Magnetic moments of Mn3V2O8 (Cmce)

The starting structure is Materials Project mp-17899.

Method
VASP relaxed the atoms and the lattice in PBE+U, with PBE PAW potentials (O, V_pv, Mn_pv), a 520 eV cutoff, Gaussian smearing of 0.05 eV, U = 3.25 eV on V d, U = 3.9 eV on Mn d and 4×4×3 k-points along the computed cell's own vectors. r2SCAN was run once at that geometry, with no U, from the same starting spins. The spins are collinear and spin–orbit coupling is left out, so no moment has an orbital part. An atom's moment is the part within a sphere round it, so the atoms' moments needn't add up to the cell's. In a test, such moments on V to Ni lay typically 0.2 to 0.4 μB from measured ordered moments. In a test, a search of spin orders like the one below ended with antiparallel spins for three in four known antiferromagnets, and with parallel ones for seven in eight ferromagnets.

Computing times, on virtual CPUs of a shared server
Method | k-points | Work | Runs | Total CPU time
PBE+U (VASP) | 4×4×3 | 1 cell of 26 atoms, relaxed | 6 | 3.4 h
r2SCAN (VASP) | 4×4×3 | 1 cell of 26 atoms, fixed geometry | 1 | 72 min
A total includes any relaxation, mostly from another method's geometry, and further runs for band edges, spin states, other properties or references, whose cells and meshes can differ.

The PBE+U formation energy is against the pure elements, each relaxed by the same method but with no U on V or Mn. It includes the fitted corrections of Wang et al. (2021) that the Materials Project uses: −0.687 eV for each O, −1.700 eV for each V and −1.668 eV for each Mn. In a test on known compounds, such values lay typically 0.05 eV per atom from measured enthalpies, and over 0.18 in one case of ten. It doesn't show whether the crystal is stable against other compounds.

Structure
The crystal is orthorhombic, Cmce (No. 64), with a = 6.331 Å, b = 11.902 Å, c = 8.625 Å. These and the sites are of the conventional cell, and the computed one has 26 atoms.

Element | Site | Position | Spin moment in PBE+U (μB) | Spin moment in r2SCAN (μB)
O | 16g | 0.2763, 0.1168, 0.0020 | 0.00 | 0.01
O | 8f | 0, 0.0014, 0.2490 | 0.00 | 0.01
O | 8f | 0, 0.2474, 0.2783 | 0.00 | 0.01
V | 8f | 0, 0.1205, 0.3815 | 0.11 | 0.13
Mn | 8e | 1/4, 0.3637, 1/4 | 4.57 | 4.46
Mn | 4a | 0, 0, 0 | −4.58 | −4.46

Results
Net spin moment of the 26-atom cell: PBE+U gives 10.00 μB, r2SCAN gives 9.99 μB
Formation energy: PBE+U gives −2.283 eV/atom
Volume: PBE+U gives 12.50 Å³ per atom

In PBE+U the state given has antiparallel spins that don't cancel, and a gap at the computed k-points. Its spins started with sizes of 5 μB on Mn. The crystal was first relaxed from a start with parallel spins, and two other patterns of signs were then tried at that geometry. The lower lay 15 meV per atom of Mn below the first state, so it was relaxed in its turn and is the one given. The first had parallel spins, with a net moment of 30.00 μB for this cell. An order that wasn't tried may lie lower. The relaxation kept the symmetry of the atoms and their starting spins. Any distortions of under 0.02 Å were then averaged out.

Experiment
The measured lattice constant a is 6.247 Å at 153 K (Crystallography Open Database entry 1519052, 1998; one of 2 reports), while PBE+U gives 6.331 Å. The measured lattice constant b is 11.7254 Å (Clemens et al., 2011; one of 2 reports), while PBE+U gives 11.902 Å. The measured lattice constant c is 8.491 Å at 153 K (Crystallography Open Database entry 1519052, 1998; one of 2 reports), while PBE+U gives 8.625 Å. The measured ordered moment of Mn is 4 μB at 3 K (Clemens et al., 2016; it includes the orbital moment).